Relaxed structures: BaPt3Cu2

In BaPt3Cu2, every Ba atom was replaced by Ca or Sr. Each began in the structure of BaPt3Cu2, and the atoms and the lattice relaxed within its symmetry.

BaPt3Cu2 (P6/mmm), relaxed in AM05 (VASP):
{"group": "P6/mmm", "cell": {"a": 5.447, "c": 4.099}, "sites": [["Ba", "1a", 0, 0, 0], ["Cu", "2c", "1/3", "2/3", 0], ["Pt", "3g", 0, 0.5, 0.5]]}

BaPt3Cu2 (P6/mmm), relaxed in LAK (VASP):
{"group": "P6/mmm", "cell": {"a": 5.608, "c": 4.193}, "sites": [["Ba", "1a", 0, 0, 0], ["Cu", "2c", "1/3", "2/3", 0], ["Pt", "3g", 0, 0.5, 0.5]]}

BaPt3Cu2 (P6/mmm), relaxed in HSE12s+SOC (our DFT code):
{"group": "P6/mmm", "cell": {"a": 5.489, "c": 4.164}, "sites": [["Ba", "1a", 0, 0, 0], ["Cu", "2c", "1/3", "2/3", 0], ["Pt", "3g", 0, 0.5, 0.5]]}

CaPt3Cu2 (P6/mmm), relaxed in AM05 (VASP):
{"group": "P6/mmm", "cell": {"a": 5.305, "c": 4.086}, "sites": [["Ca", "1a", 0, 0, 0], ["Cu", "2c", "1/3", "2/3", 0], ["Pt", "3g", 0, 0.5, 0.5]]}

CaPt3Cu2 (P6/mmm), relaxed in LAK (VASP):
{"group": "P6/mmm", "cell": {"a": 5.417, "c": 4.17}, "sites": [["Ca", "1a", 0, 0, 0], ["Cu", "2c", "1/3", "2/3", 0], ["Pt", "3g", 0, 0.5, 0.5]]}

CaPt3Cu2 (P6/mmm), relaxed in TM (VASP):
{"group": "P6/mmm", "cell": {"a": 5.317, "c": 4.089}, "sites": [["Ca", "1a", 0, 0, 0], ["Cu", "2c", "1/3", "2/3", 0], ["Pt", "3g", 0, 0.5, 0.5]]}

CaPt3Cu2 (P6/mmm), relaxed in HSE06 (our DFT code):
{"group": "P6/mmm", "cell": {"a": 5.344, "c": 4.147}, "sites": [["Ca", "1a", 0, 0, 0], ["Cu", "2c", "1/3", "2/3", 0], ["Pt", "3g", 0, 0.5, 0.5]]}

CaPt3Cu2 (P6/mmm), relaxed in HSE12s+SOC (our DFT code):
{"group": "P6/mmm", "cell": {"a": 5.332, "c": 4.154}, "sites": [["Ca", "1a", 0, 0, 0], ["Cu", "2c", "1/3", "2/3", 0], ["Pt", "3g", 0, 0.5, 0.5]]}

CaPt3Cu2 (P6/mmm), relaxed in LDA (SIESTA):
{"group": "P6/mmm", "cell": {"a": 5.267, "c": 4.043}, "sites": [["Ca", "1a", 0, 0, 0], ["Cu", "2c", "1/3", "2/3", 0], ["Pt", "3g", 0, 0.5, 0.5]]}

SrPt3Cu2 (P6/mmm), relaxed in PBEsol (our DFT code):
{"group": "P6/mmm", "cell": {"a": 5.382, "c": 4.085}, "sites": [["Cu", "2c", "1/3", "2/3", 0], ["Pt", "3g", 0, 0.5, 0.5], ["Sr", "1a", 0, 0, 0]]}

SrPt3Cu2 (P6/mmm), relaxed in AM05 (VASP):
{"group": "P6/mmm", "cell": {"a": 5.373, "c": 4.092}, "sites": [["Cu", "2c", "1/3", "2/3", 0], ["Pt", "3g", 0, 0.5, 0.5], ["Sr", "1a", 0, 0, 0]]}

SrPt3Cu2 (P6/mmm), relaxed in LAK (VASP):
{"group": "P6/mmm", "cell": {"a": 5.501, "c": 4.174}, "sites": [["Cu", "2c", "1/3", "2/3", 0], ["Pt", "3g", 0, 0.5, 0.5], ["Sr", "1a", 0, 0, 0]]}

SrPt3Cu2 (P6/mmm), relaxed in TM (VASP):
{"group": "P6/mmm", "cell": {"a": 5.385, "c": 4.095}, "sites": [["Cu", "2c", "1/3", "2/3", 0], ["Pt", "3g", 0, 0.5, 0.5], ["Sr", "1a", 0, 0, 0]]}

SrPt3Cu2 (P6/mmm), relaxed in HSE06 (our DFT code):
{"group": "P6/mmm", "cell": {"a": 5.412, "c": 4.159}, "sites": [["Cu", "2c", "1/3", "2/3", 0], ["Pt", "3g", 0, 0.5, 0.5], ["Sr", "1a", 0, 0, 0]]}

SrPt3Cu2 (P6/mmm), relaxed in HSE12s+SOC (our DFT code):
{"group": "P6/mmm", "cell": {"a": 5.399, "c": 4.167}, "sites": [["Cu", "2c", "1/3", "2/3", 0], ["Pt", "3g", 0, 0.5, 0.5], ["Sr", "1a", 0, 0, 0]]}

SrPt3Cu2 (P6/mmm), relaxed in LDA (SIESTA):
{"group": "P6/mmm", "cell": {"a": 5.337, "c": 4.046}, "sites": [["Cu", "2c", "1/3", "2/3", 0], ["Pt", "3g", 0, 0.5, 0.5], ["Sr", "1a", 0, 0, 0]]}

CaPt3Cu2 (P6/mmm), held on the lattice of BaPt3Cu2, relaxed in r2SCAN (our DFT code):
{"group": "P6/mmm", "cell": {"a": 5.517, "c": 4.105}, "sites": [["Ca", "1a", 0, 0, 0], ["Cu", "2c", "1/3", "2/3", 0], ["Pt", "3g", 0, 0.5, 0.5]]}

CaPt3Cu2 (P6/mmm), held on the lattice of BaPt3Cu2, relaxed in PBEsol (our DFT code):
{"group": "P6/mmm", "cell": {"a": 5.459, "c": 4.091}, "sites": [["Ca", "1a", 0, 0, 0], ["Cu", "2c", "1/3", "2/3", 0], ["Pt", "3g", 0, 0.5, 0.5]]}

CaPt3Cu2 (P6/mmm), held on the lattice of BaPt3Cu2, relaxed in AM05 (VASP):
{"group": "P6/mmm", "cell": {"a": 5.446, "c": 4.098}, "sites": [["Ca", "1a", 0, 0, 0], ["Cu", "2c", "1/3", "2/3", 0], ["Pt", "3g", 0, 0.5, 0.5]]}

CaPt3Cu2 (P6/mmm), held on the lattice of BaPt3Cu2, relaxed in LAK (VASP):
{"group": "P6/mmm", "cell": {"a": 5.608, "c": 4.193}, "sites": [["Ca", "1a", 0, 0, 0], ["Cu", "2c", "1/3", "2/3", 0], ["Pt", "3g", 0, 0.5, 0.5]]}

CaPt3Cu2 (P6/mmm), held on the lattice of BaPt3Cu2, relaxed in TM (VASP):
{"group": "P6/mmm", "cell": {"a": 5.463, "c": 4.101}, "sites": [["Ca", "1a", 0, 0, 0], ["Cu", "2c", "1/3", "2/3", 0], ["Pt", "3g", 0, 0.5, 0.5]]}

CaPt3Cu2 (P6/mmm), held on the lattice of BaPt3Cu2, relaxed in HSE06 (our DFT code):
{"group": "P6/mmm", "cell": {"a": 5.503, "c": 4.154}, "sites": [["Ca", "1a", 0, 0, 0], ["Cu", "2c", "1/3", "2/3", 0], ["Pt", "3g", 0, 0.5, 0.5]]}

CaPt3Cu2 (P6/mmm), held on the lattice of BaPt3Cu2, relaxed in HSE12s+SOC (our DFT code):
{"group": "P6/mmm", "cell": {"a": 5.489, "c": 4.164}, "sites": [["Ca", "1a", 0, 0, 0], ["Cu", "2c", "1/3", "2/3", 0], ["Pt", "3g", 0, 0.5, 0.5]]}

CaPt3Cu2 (P6/mmm), held on the lattice of BaPt3Cu2, relaxed in LDA (SIESTA):
{"group": "P6/mmm", "cell": {"a": 5.417, "c": 4.054}, "sites": [["Ca", "1a", 0, 0, 0], ["Cu", "2c", "1/3", "2/3", 0], ["Pt", "3g", 0, 0.5, 0.5]]}
